Relaxed structures: RuCuAl2

Shear strain was applied to RuCuAl2 between [010] and [001]. The strain is the decrease of the right angle between them, in hundredths of a radian. Indices refer to the conventional cell of the ordered crystal (Cmme). Only the atoms relaxed in the strained cells.

RuCuAl2 (Cmme), +1.5% shear strain between [010] and [001], relaxed in PBE (VASP):
{"group": "C2/m", "cell": {"a": 8.216, "b": 5.107, "c": 5.162, "beta": 90.86}, "sites": [["Al", "4h", 0, 0.2503, 0.5], ["Al", "4i", 0.2498, 0, 0.8172], ["Cu", "4g", 0, 0.2495, 0], ["Ru", "4i", 0.2488, 0, 0.3145]]}

RuCuAl2 (Cmme), +3% shear strain between [010] and [001], relaxed in PBE (VASP):
{"group": "C2/m", "cell": {"a": 8.216, "b": 5.107, "c": 5.162, "beta": 91.72}, "sites": [["Al", "4h", 0, 0.2505, 0.5], ["Al", "4i", 0.2496, 0, 0.8175], ["Cu", "4g", 0, 0.249, 0], ["Ru", "4i", 0.2476, 0, 0.3147]]}

RuCuAl2 (Cmme), +4.5% shear strain between [010] and [001], relaxed in PBE (VASP):
{"group": "C2/m", "cell": {"a": 8.218, "b": 5.107, "c": 5.163, "beta": 92.58}, "sites": [["Al", "4h", 0, 0.2507, 0.5], ["Al", "4i", 0.2494, 0, 0.8178], ["Cu", "4g", 0, 0.2486, 0], ["Ru", "4i", 0.2465, 0, 0.3151]]}
